Computed properties of ZnRh2NiC (P4/mmm)

ZnRh2NiC was derived from MgRh2NiC (P4/mmm) by replacing Mg by Zn.

Our DFT code relaxed the cell in r2SCAN, with our DFT code's soft PAW datasets, plane waves to 500 eV, Gaussian smearing of 0.1 eV. A copy was also relaxed with the hybrid HSE06 (our DFT code) and PBEsol (our DFT code).

Computing times, on virtual CPUs of a shared AMD EPYC server
Method | k-points | One run
r2SCAN (our DFT code) | 10×10×11 | 37 s on 1 CPU
r2SCAN (VASP) | 10×10×11 | not given
PBEsol (our DFT code) | 10×10×11 | 27 s on 1 CPU
r2SCAN (our DFT code, second run) | 10×10×11 | 22 s on 1 CPU
MS1 (VASP) | 10×10×11 | not given
HSE06 (our DFT code) | 8×8×9 | 35 s on 4 CPUs
RPA@r2SCAN (VASP) | n/a | not given
One run is the wall time to compute the 5-atom cell from scratch, at fixed geometry with those k-points, plus any analysis of its bands, orbitals and charges, which differs between methods. The RPA's time for a cell covers about twenty starts of its program, on the primitive cell and several k-meshes, which count as one run.

A machine-learned potential finds that this structure, once disturbed, distorts and gains at least 9 meV per atom. The properties listed below are for a state with no moment on Ni. The formation energy's elemental references include diamond-cubic C. HSE06 tends to make a metal's bands too wide and its moments too large, so a GGA is often nearer to measurement. The density of states is a broadened average over interpolated bands, and can be 20% or more from the value at the Fermi level itself.

data_ZnRh2NiC
_symmetry_space_group_name_H-M 'P4/mmm'
_symmetry_Int_Tables_number 123
_cell_length_a 4.015
_cell_length_b 4.015
_cell_length_c 3.716
_cell_angle_alpha 90
_cell_angle_beta 90
_cell_angle_gamma 90
loop_
_atom_site_label
_atom_site_fract_x
_atom_site_fract_y
_atom_site_fract_z
C1 0.5 0.5 0.5
Zn1 0 0 0
Ni1 0.5 0.5 0
Rh1 0 0.5 0.5

At 0 K, r2SCAN finds no imaginary vibration at the zone centre, though the machine-learned potential MACE-MPA-0 finds it unstable, with imaginary vibration in a supercell of 40 atoms (down to 33i cm⁻¹). The RPA's numerical error is about 5 meV per atom in a crystal with a clear gap and 15 in one without, or at times three times that, so it doesn't resolve smaller differences. Its formation energies count from magnetic elements whose own energies can be 0.1 to 0.2 eV per atom off. In RPA@r2SCAN (VASP), at the r2SCAN geometry, this crystal's formation energy from the elements is −0.099 eV/atom.

Formation energy (eV/atom): r2SCAN gives −0.144, HSE06 gives −0.243, PBEsol gives −0.133
Volume per atom (Å³): r2SCAN gives 11.98, HSE06 gives 11.87, PBEsol gives 11.81
Bulk modulus (GPa): HSE06 gives 235, PBEsol gives 240
Density of states at E_F (states/eV per atom): r2SCAN gives 0.23, HSE06 gives 0.08, PBEsol gives 0.26

It has no band gap in r2SCAN, and the states at the Fermi level are mainly Rh d and Ni d. It has none in HSE06 either. MS1 in the program VASP disagrees on the formation energy, giving −0.008 eV/atom.